CsF3 (R-3m)

The starting structure is a calculated one from the Alexandria database (agm002061048).

We optimised the atoms and lattice with plane-wave HSE06 in VASP, keeping the symmetry. We then ran RPA@r2SCAN (VASP) on the result. For comparison we relaxed it with r2SCAN (VASP).

Computing times, on virtual CPUs of a shared Intel Xeon server
Method | k-points | One run
HSE06 (VASP) | 6×6×6 | not given
r2SCAN (VASP) | 6×6×6 | not given
rSCAN (Quantum ESPRESSO) | 6×6×6 | 4.6 min on 1 CPU
TASK (GPAW) | 6×6×6 | not given
TASK (VASP) | 6×6×6 | not given
DD-r2SCANH (VASP) | 4×4×4 | not given
RPA@r2SCAN (VASP) | n/a | not given
One run is the wall time to compute the 4-atom cell from scratch, at fixed geometry with those k-points, plus any analysis of its bands, orbitals and charges, which differs between methods. One run of DD-r2SCANH (VASP) leaves out the run for its permittivity. Semilocal runs correct the energies, forces and stresses of HSE06 (VASP) for a coarse k-mesh, and a single run's time leaves them out. The RPA's time for a cell covers about twenty starts of its program, on the primitive cell and several k-meshes, which count as one run.

The RPA's numerical error is about 5 meV per atom in a crystal with a clear gap and 15 in one without, or at times three times that, so it doesn't resolve smaller differences.

Property | HSE06 | r2SCAN | RPA@r2SCAN
Band gap (eV) | 4.41 | 2.74 | n/a
Formation energy (eV/atom) | −1.365 | −1.613 | −1.499
Volume per atom (Å³) | 20.21 | 19.08 | n/a

In HSE06 the gap is nearly direct; the valence edge is mainly F p; the conduction edge is mainly F p. The hybrid DD-r2SCANH in the program VASP disagrees on the band gap, giving 6.48 eV. The Bethe-Salpeter method HSE06+BSE in the program VASP has no result, as its attraction between an electron and a hole came out nearly as large as the gap, or larger.

At 0 K, PBEsol in the program VASP finds no imaginary vibration at the zone centre.

The crystal is trigonal (R-3m). Its primitive cell in extended XYZ format, in Å:
4
Lattice="2.7319 1.5773 3.127 -2.7319 1.5773 3.127 0 -3.1545 3.127" pbc="T T T"
F 0 0 4.69
F 0 0 2.999
F 0 0 6.382
Cs 0 0 0